Relaxed structures: Sn3Ge4Si3

Shear strain was applied to Sn3Ge4Si3 between [1-100] and [0001]. The strain is the decrease of the right angle between them, in hundredths of a radian. Indices refer to the conventional cell of the ordered crystal (R3m). Only the atoms relaxed in the strained cells.

Sn3Ge4Si3 (R3m), relaxed in PBE (CP2K):
{"group": "R3m", "cell": {"a": 4.225, "c": 51.692}, "sites": [["Ge", "3a", 0, 0, 0.4033], ["Ge", "3a", 0, 0, 0.5511], ["Ge", "3a", 0, 0, 0.7516], ["Ge", "3a", 0, 0, 0.8002], ["Si", "3a", 0, 0, 0.1475], ["Si", "3a", 0, 0, 0.5979], ["Si", "3a", 0, 0, 0.9999], ["Sn", "3a", 0, 0, 0.1985], ["Sn", "3a", 0, 0, 0.351], ["Sn", "3a", 0, 0, 0.949]]}

Sn3Ge4Si3 (R3m), +1.8% shear strain between [1-100] and [0001], relaxed in PBEsol (VASP):
{"group": "Cm", "cell": {"a": 7.192, "b": 4.152, "c": 17.073, "beta": 97.04}, "sites": [["Ge", "2a", 0.0953, 0.5, 0.7899], ["Ge", "2a", 0.2002, 0, 0.5996], ["Ge", "2a", 0.2481, 0, 0.7454], ["Ge", "2a", 0.4504, 0, 0.3471], ["Si", "2a", 0.3538, 0.5, 0.558], ["Si", "2a", 0.4018, 0, 0.2065], ["Si", "2a", 0.4984, 0.5, 0.9998], ["Sn", "2a", 0.0521, 0, 0.1526], ["Sn", "2a", 0.1487, 0.5, 0.9462], ["Sn", "2a", 0.3011, 0.5, 0.4049]]}

Sn3Ge4Si3 (R3m), +1.8% shear strain between [1-100] and [0001], relaxed in PBE (CP2K):
{"group": "Cm", "cell": {"a": 7.318, "b": 4.225, "c": 17.363, "beta": 97.04}, "sites": [["Ge", "2a", 0.0954, 0.5, 0.7902], ["Ge", "2a", 0.2001, 0, 0.5994], ["Ge", "2a", 0.2479, 0, 0.7453], ["Ge", "2a", 0.45, 0, 0.3466], ["Si", "2a", 0.3535, 0.5, 0.5574], ["Si", "2a", 0.4018, 0, 0.2063], ["Si", "2a", 0.4989, 0.5, 0.0002], ["Sn", "2a", 0.0521, 0, 0.1529], ["Sn", "2a", 0.1493, 0.5, 0.9471], ["Sn", "2a", 0.3011, 0.5, 0.4045]]}

Sn3Ge4Si3 (R3m), +3.6% shear strain between [1-100] and [0001], relaxed in PBEsol (VASP):
{"group": "Cm", "cell": {"a": 7.193, "b": 4.152, "c": 17.032, "beta": 96.02}, "sites": [["Ge", "2a", 0.0936, 0.5, 0.79], ["Ge", "2a", 0.2002, 0, 0.5996], ["Ge", "2a", 0.2473, 0, 0.7453], ["Ge", "2a", 0.4514, 0, 0.3471], ["Si", "2a", 0.3546, 0.5, 0.558], ["Si", "2a", 0.4021, 0, 0.2065], ["Si", "2a", 0.4973, 0.5, 0.9999], ["Sn", "2a", 0.0539, 0, 0.1526], ["Sn", "2a", 0.1492, 0.5, 0.9462], ["Sn", "2a", 0.3004, 0.5, 0.4049]]}

Sn3Ge4Si3 (R3m), +3.6% shear strain between [1-100] and [0001], relaxed in PBE (CP2K):
{"group": "Cm", "cell": {"a": 7.319, "b": 4.225, "c": 17.322, "beta": 96.03}, "sites": [["Ge", "2a", 0.0941, 0.5, 0.7903], ["Ge", "2a", 0.2002, 0, 0.5993], ["Ge", "2a", 0.2473, 0, 0.7453], ["Ge", "2a", 0.4507, 0, 0.3466], ["Si", "2a", 0.3542, 0.5, 0.5574], ["Si", "2a", 0.4018, 0, 0.2063], ["Si", "2a", 0.4982, 0.5, 0.0003], ["Sn", "2a", 0.0534, 0, 0.1529], ["Sn", "2a", 0.1499, 0.5, 0.9471], ["Sn", "2a", 0.3003, 0.5, 0.4045]]}

Sn3Ge4Si3 (R3m), +5.4% shear strain between [1-100] and [0001], relaxed in PBEsol (VASP):
{"group": "Cm", "cell": {"a": 7.194, "b": 4.152, "c": 16.993, "beta": 95.01}, "sites": [["Ge", "2a", 0.0922, 0.5, 0.79], ["Ge", "2a", 0.2003, 0, 0.5996], ["Ge", "2a", 0.2468, 0, 0.7453], ["Ge", "2a", 0.4517, 0, 0.347], ["Si", "2a", 0.3555, 0.5, 0.558], ["Si", "2a", 0.4023, 0, 0.2065], ["Si", "2a", 0.4967, 0.5, 0.9999], ["Sn", "2a", 0.0555, 0, 0.1525], ["Sn", "2a", 0.1499, 0.5, 0.9462], ["Sn", "2a", 0.2992, 0.5, 0.405]]}

Sn3Ge4Si3 (R3m), +5.4% shear strain between [1-100] and [0001], relaxed in PBE (CP2K):
{"group": "Cm", "cell": {"a": 7.32, "b": 4.225, "c": 17.282, "beta": 95.01}, "sites": [["Ge", "2a", 0.0929, 0.5, 0.7903], ["Ge", "2a", 0.2002, 0, 0.5993], ["Ge", "2a", 0.2468, 0, 0.7452], ["Ge", "2a", 0.4511, 0, 0.3466], ["Si", "2a", 0.3549, 0.5, 0.5573], ["Si", "2a", 0.4019, 0, 0.2063], ["Si", "2a", 0.4977, 0.5, 0.0003], ["Sn", "2a", 0.0547, 0, 0.1529], ["Sn", "2a", 0.1506, 0.5, 0.9471], ["Sn", "2a", 0.2993, 0.5, 0.4045]]}
